Crystal record: Cr2FePtNi2 (P4mm)

Cr2FePtNi2 was built from Mn2FePtNi2 (Pmm2; itself made from NiMn by substitution) by replacing Mn by Cr.

PBEsol: plane-wave DFT (VASP), gave the structure
MACE-MPA-0: machine-learned potential, relaxed for itself
MS1: meta-GGA DFT (VASP), at the PBEsol geometry

Computing times, on virtual CPUs of a shared AMD EPYC server
Method | k-points | One run
PBEsol (VASP) | 13×13×4 | not given
MS1 (VASP) | 13×13×4 | not given
MACE-MPA-0 | n/a | under 1 s on 1 CPU
PBEsol+DMFT (w2dynamics) | 18×18×4 | 14 min on 16 CPUs
One run is the wall time to compute the 6-atom cell from scratch, at fixed geometry with those k-points, plus any analysis of its bands, orbitals and charges, which differs between methods. DMFT's k-points and times are for primitive cells, which can have fewer atoms, and one run covers its bands and all the iterations of its loop.

Optical values are for the mean permittivity over polarisations, from direct transitions, broadened by 0.1 eV or more, and lack excitons, local fields and phonons. They have a k-mesh of their own (24×24×8), which can leave them a few per cent off. Free electrons have Gaussian fillings of 0.2 eV here, and an assumed damping of 0.1 eV. In tests on known metals, the reflectance of orange or red light was typically 5 points off, but up to 30 in coloured ones such as copper and gold. In tests on known crystals, the index and extinction at 193 nm were typically 0.1 off, and at times 0.6. MS1 is a meta-GGA “made simple”, with one fitted parameter. Bulk Cr2FePtNi2 was computed with parallel spins. At its relaxed geometry under PBEsol, the lower of two antiparallel starts ends within 15 meV per magnetic atom, so the true order is left open.

The crystal is tetragonal (P4mm). Its primitive cell in JSON:
{"lattice_angstrom": [[2.5427, 0.0, 0.0], [0.0, 2.5427, 0.0], [0.0, 0.0, 10.7903]], "species": ["Cr", "Cr", "Fe", "Ni", "Ni", "Pt"], "fractional": [[0.0, 0.0, 0.0005], [0.0, 0.0, 0.6797], [0.0, 0.0, 0.319], [0.5, 0.5, 0.1589], [0.5, 0.5, 0.839], [0.5, 0.5, 0.5028]]}

Property | Method and value
Formation energy (eV/atom) | PBEsol gives 0.012, MACE-MPA-0 gives 0.009
Spin moment per atom (μB) | PBEsol gives 0.54, MS1 gives 0.95
Volume per atom (Å³) | PBEsol gives 11.63, MACE-MPA-0 gives 12.36
Reflectance at 589 nm (%) | PBEsol gives 70.5
Refractive index at 589 nm | PBEsol gives 3.27
Extinction coefficient at 193 nm | PBEsol gives 2.02

It has no band gap in PBEsol, and the states at the Fermi level are mainly Cr d and Ni d. r2SCAN in the program VASP has no result, as it relaxes the crystal to another structure. Dynamical mean-field theory (PBEsol+DMFT in w2dynamics; U = 4.5 eV and J = 0.7 eV on Cr d; U = 6.6 eV and J = 0.82 eV on Fe d; U = 8.5 eV and J = 0.93 eV on Ni d) describes the paramagnet at 600 K. Such results depend on U and J. The paramagnet is a bad metal, in which d electrons of Fe scatter too strongly to form quasiparticles, so it has no mass enhancement. It has unscreened d moments of up to 2.2 μB.

At 0 K, MACE-MPA-0 finds no imaginary vibration at the zone centre.